Relaxed structures: In2Al6As6BiSb

In In2Al6As6BiSb, a fraction x of the In atoms was replaced by Ga. Every composition used one cell of 16 atoms with 2 of these sites, and the atoms and the lattice relaxed.

In2Al6As6BiSb (Cm), relaxed in r2SCAN (VASP):
{"group": "Cm", "cell": {"a": 28.53, "b": 4.182, "c": 7.236, "beta": 104.69}, "sites": [["Al", "2a", 0.0013, 0.5, 0.1689], ["Al", "2a", 0.0014, 0, 0.6674], ["Al", "2a", 0.1174, 0, 0.1172], ["Al", "2a", 0.1192, 0.5, 0.6191], ["Al", "2a", 0.2538, 0, 0.9162], ["Al", "2a", 0.2542, 0.5, 0.425], ["As", "2a", 0.0909, 0.5, 0.2584], ["As", "2a", 0.0912, 0, 0.7566], ["As", "2a", 0.3427, 0, 0.0083], ["As", "2a", 0.343, 0.5, 0.5104], ["As", "2a", 0.4739, 0, 0.4743], ["As", "2a", 0.4745, 0.5, 0.9747], ["Bi", "2a", 0.2159, 0, 0.2157], ["In", "2a", 0.3777, 0, 0.3775], ["In", "2a", 0.3785, 0.5, 0.8787], ["Sb", "2a", 0.2164, 0.5, 0.7169]]}

InGaAl6As6BiSb (Cm), relaxed in PBEsol (VASP):
{"group": "Cm", "cell": {"a": 28.214, "b": 4.138, "c": 7.172, "beta": 104.73}, "sites": [["Al", "2a", 0.1155, 0, 0.1151], ["Al", "2a", 0.1201, 0.5, 0.6199], ["Al", "2a", 0.2553, 0, 0.923], ["Al", "2a", 0.2571, 0.5, 0.4248], ["Al", "2a", 0.4991, 0.5, 0.662], ["Al", "2a", 0.4995, 0, 0.1691], ["As", "2a", 0.09, 0.5, 0.26], ["As", "2a", 0.0903, 0, 0.7533], ["As", "2a", 0.3452, 0, 0.0263], ["As", "2a", 0.3474, 0.5, 0.5001], ["As", "2a", 0.4689, 0, 0.4689], ["As", "2a", 0.4744, 0.5, 0.9734], ["Bi", "2a", 0.2149, 0, 0.2173], ["Ga", "2a", 0.3778, 0, 0.3773], ["In", "2a", 0.3781, 0.5, 0.8777], ["Sb", "2a", 0.2183, 0.5, 0.717]]}

Ga2Al6As6BiSb (Cm), relaxed in PBEsol (VASP):
{"group": "Cm", "cell": {"a": 27.991, "b": 4.097, "c": 7.114, "beta": 104.69}, "sites": [["Al", "2a", 0.1164, 0, 0.1158], ["Al", "2a", 0.1188, 0.5, 0.6185], ["Al", "2a", 0.258, 0, 0.9214], ["Al", "2a", 0.2585, 0.5, 0.431], ["Al", "2a", 0.4975, 0, 0.165], ["Al", "2a", 0.4977, 0.5, 0.6633], ["As", "2a", 0.089, 0.5, 0.257], ["As", "2a", 0.0893, 0, 0.7543], ["As", "2a", 0.3491, 0, 0.0151], ["As", "2a", 0.3493, 0.5, 0.517], ["As", "2a", 0.4689, 0, 0.4688], ["As", "2a", 0.4695, 0.5, 0.9691], ["Bi", "2a", 0.2167, 0, 0.2159], ["Ga", "2a", 0.3775, 0, 0.3771], ["Ga", "2a", 0.3782, 0.5, 0.8781], ["Sb", "2a", 0.2176, 0.5, 0.7179]]}
